Relaxed structures: TiNb2

Films of TiNb2 were cut with (001), (100), (110) or (101) faces. Each has the bulk's composition, and bare surfaces. Indices refer to the conventional cell of the ordered crystal (I4/mmm). On the cubic axes of the simpler crystal in which Ti and Nb aren't told apart, (001) is of the type {100}, (100) is of the type {100}, (110) is of the type {110} and (101) is of the type {310}. The in-plane lattice was held at the bulk's, and all atoms relaxed.

TiNb2 (I4/mmm), relaxed in r2SCAN+SOC:
{"group": "I4/mmm", "cell": {"a": 3.308, "c": 9.697}, "sites": [["Nb", "4e", 0, 0, 0.3282], ["Ti", "2a", 0, 0, 0]]}

The (001) surface of TiNb2 (I4/mmm), 9.6 Å film, relaxed in r2SCAN:
6
Lattice="3.3058 0 0 0 3.3058 0 0 0 21.1196" pbc="T T F"
Nb 0 0 6.67
Ti 1.653 1.653 8.115
Nb 0 0 9.709
Nb 1.653 1.653 11.411
Ti 0 0 13.004
Nb 1.653 1.653 14.449

The (001) surface of TiNb2 (I4/mmm), 9.6 Å film, relaxed in PBEsol:
6
Lattice="3.2652 0 0 0 3.2652 0 0 0 21.1196" pbc="T T F"
Nb 0 0 6.687
Ti 1.633 1.633 8.134
Nb 0 0 9.718
Nb 1.633 1.633 11.401
Ti 0 0 12.986
Nb 1.633 1.633 14.433

The (001) surface of TiNb2 (I4/mmm), 9.6 Å film, relaxed in r2SCAN+SOC:
6
Lattice="3.3083 0 0 0 3.3083 0 0 0 21.1196" pbc="T T F"
Nb 0 0 6.675
Ti 1.654 1.654 8.118
Nb 0 0 9.711
Nb 1.654 1.654 11.409
Ti 0 0 13.002
Nb 1.654 1.654 14.445

The (100) surface of TiNb2 (I4/mmm), 11.4 Å film, relaxed in r2SCAN:
21
Lattice="9.7087 0 0 0 3.3058 0 0 0 22.7951" pbc="T T F"
Nb 1.533 1.653 6.621
Ti 4.854 1.653 6.588
Nb 8.176 1.653 6.621
Nb 3.175 0 7.993
Nb 6.533 0 7.993
Ti 0 0 8.25
Ti 4.854 1.653 9.593
Nb 1.71 1.653 9.75
Nb 7.999 1.653 9.75
Ti 0 0 11.398
Nb 3.232 0 11.398
Nb 6.476 0 11.398
Nb 1.71 1.653 13.045
Nb 7.999 1.653 13.045
Ti 4.854 1.653 13.202
Ti 0 0 14.546
Nb 3.175 0 14.802
Nb 6.533 0 14.802
Nb 1.533 1.653 16.174
Ti 4.854 1.653 16.207
Nb 8.176 1.653 16.174

The (100) surface of TiNb2 (I4/mmm), 11.4 Å film, relaxed in PBEsol:
21
Lattice="9.6385 0 0 0 3.2652 0 0 0 22.7951" pbc="T T F"
Ti 4.819 1.633 6.642
Nb 1.517 1.633 6.671
Nb 8.122 1.633 6.671
Nb 3.159 0 8.046
Nb 6.479 0 8.046
Ti 0 0 8.278
Ti 4.819 1.633 9.633
Nb 1.686 1.633 9.771
Nb 7.952 1.633 9.771
Ti 0 0 11.398
Nb 3.217 0 11.398
Nb 6.422 0 11.398
Nb 1.686 1.633 13.024
Nb 7.952 1.633 13.024
Ti 4.819 1.633 13.162
Ti 0 0 14.517
Nb 3.159 0 14.749
Nb 6.479 0 14.749
Nb 1.517 1.633 16.124
Nb 8.122 1.633 16.124
Ti 4.819 1.633 16.153

The (100) surface of TiNb2 (I4/mmm), 11.4 Å film, relaxed in r2SCAN+SOC:
21
Lattice="9.6986 0 0 0 3.3083 0 0 0 22.7951" pbc="T T F"
Nb 1.534 1.654 6.62
Ti 4.849 1.654 6.584
Nb 8.165 1.654 6.62
Nb 3.173 0 7.993
Nb 6.525 0 7.993
Ti 0 0 8.248
Ti 4.849 1.654 9.593
Nb 1.708 1.654 9.749
Nb 7.991 1.654 9.749
Ti 0 0 11.398
Nb 3.233 0 11.398
Nb 6.465 0 11.398
Nb 1.708 1.654 13.046
Nb 7.991 1.654 13.046
Ti 4.849 1.654 13.202
Ti 0 0 14.547
Nb 3.173 0 14.802
Nb 6.525 0 14.802
Nb 1.534 1.654 16.175
Ti 4.849 1.654 16.211
Nb 8.165 1.654 16.175

The (110) surface of TiNb2 (I4/mmm), 11.5 Å film, relaxed in r2SCAN:
15
Lattice="4.6751 0 0 -2.3375 4.8543 0 0 0 22.2349" pbc="T T F"
Nb 0 1.742 6.518
Nb 2.338 3.112 6.518
Ti 2.338 0 6.604
Ti 0 0 8.695
Nb 2.338 1.648 8.792
Nb 0 3.207 8.792
Ti 2.338 0 11.117
Nb 0 1.643 11.117
Nb 2.338 3.211 11.117
Nb 2.338 1.648 13.443
Nb 0 3.207 13.443
Ti 0 0 13.54
Ti 2.338 0 15.631
Nb 0 1.742 15.717
Nb 2.338 3.112 15.717

The (110) surface of TiNb2 (I4/mmm), 11.5 Å film, relaxed in PBEsol:
15
Lattice="4.6177 0 0 -2.3088 4.8193 0 0 0 22.2349" pbc="T T F"
Ti 2.309 0 6.646
Nb 0 1.706 6.57
Nb 2.309 3.113 6.57
Ti 0 0 8.738
Nb 2.309 1.632 8.811
Nb 0 3.187 8.811
Ti 2.309 0 11.117
Nb 0 1.63 11.117
Nb 2.309 3.189 11.117
Nb 2.309 1.632 13.424
Nb 0 3.187 13.424
Ti 0 0 13.497
Ti 2.309 0 15.589
Nb 0 1.706 15.665
Nb 2.309 3.113 15.665

The (110) surface of TiNb2 (I4/mmm), 11.5 Å film, relaxed in r2SCAN+SOC:
15
Lattice="4.6787 0 0 -2.3393 4.8493 0 0 0 22.2349" pbc="T T F"
Nb 0 1.738 6.517
Nb 2.339 3.111 6.517
Ti 2.339 0 6.601
Ti 0 0 8.695
Nb 2.339 1.646 8.79
Nb 0 3.203 8.79
Ti 2.339 0 11.117
Nb 0 1.643 11.117
Nb 2.339 3.206 11.117
Nb 2.339 1.646 13.445
Nb 0 3.203 13.445
Ti 0 0 13.54
Ti 2.339 0 15.634
Nb 0 1.738 15.718
Nb 2.339 3.111 15.718

The (101) surface of TiNb2 (I4/mmm), 12.4 Å film, relaxed in r2SCAN:
12
Lattice="5.3878 -0.0075 0 -1.0098 3.1478 0 0 0 24.3113" pbc="T T F"
Nb 3.859 1.238 6.692
Ti 1.017 0.326 7.446
Nb 2.561 2.557 8.483
Nb -0.369 1.618 9.486
Ti 2.084 0.669 10.591
Nb 3.568 2.881 11.68
Nb 0.447 1.879 12.631
Ti 2.941 0.944 13.721
Nb 0.006 0.002 14.825
Nb 1.455 2.203 15.828
Ti 4.008 1.286 16.865
Nb 1.166 0.374 17.62

The (101) surface of TiNb2 (I4/mmm), 12.4 Å film, relaxed in PBEsol:
12
Lattice="5.3438 -0.0003 0 -0.9974 3.1091 0 0 0 24.3113" pbc="T T F"
Nb 3.786 1.215 6.748
Ti 0.97 0.311 7.486
Nb 2.504 2.518 8.54
Nb -0.386 1.591 9.519
Ti 2.045 0.656 10.617
Nb 3.528 2.846 11.672
Nb 0.46 1.862 12.639
Ti 2.941 0.943 13.694
Nb 0.028 0.009 14.792
Nb 1.485 2.191 15.771
Ti 4.016 1.288 16.826
Nb 1.2 0.385 17.563

The (101) surface of TiNb2 (I4/mmm), 12.4 Å film, relaxed in r2SCAN+SOC:
12
Lattice="5.384 -0.01 0 -1.0106 3.1502 0 0 0 24.3113" pbc="T T F"
Nb 3.856 1.237 6.689
Ti 1.016 0.326 7.445
Nb 2.557 2.557 8.482
Nb -0.371 1.618 9.486
Ti 2.081 0.668 10.591
Nb 3.563 2.88 11.679
Nb 0.447 1.881 12.633
Ti 2.94 0.943 13.721
Nb 0.008 0.002 14.825
Nb 1.454 2.204 15.829
Ti 4.005 1.285 16.866
Nb 1.165 0.374 17.622
